Relaxed structures: ScAuSn

In ScAuSn, every Sc atom was replaced by Y, Er or Lu. Each began in the structure of ScAuSn, and the atoms and the lattice relaxed within its symmetry.

YAuSn (F-43m), relaxed in PBE (VASP):
{"group": "F-43m", "cell": {"a": 6.736}, "sites": [["Au", "4c", 0.25, 0.25, 0.25], ["Sn", "4a", 0, 0, 0], ["Y", "4b", 0, 0, 0.5]]}

ErAuSn (F-43m), spin-polarized, relaxed in PBE (VASP):
{"group": "F-43m", "cell": {"a": 6.777}, "sites": [["Au", "4c", 0.25, 0.25, 0.25], ["Er", "4b", 0, 0, 0.5], ["Sn", "4a", 0, 0, 0]]}

YAuSn (F-43m), held on the lattice of ScAuSn, relaxed in PBE (VASP):
{"group": "F-43m", "cell": {"a": 6.512}, "sites": [["Au", "4c", 0.25, 0.25, 0.25], ["Sn", "4a", 0, 0, 0], ["Y", "4b", 0, 0, 0.5]]}
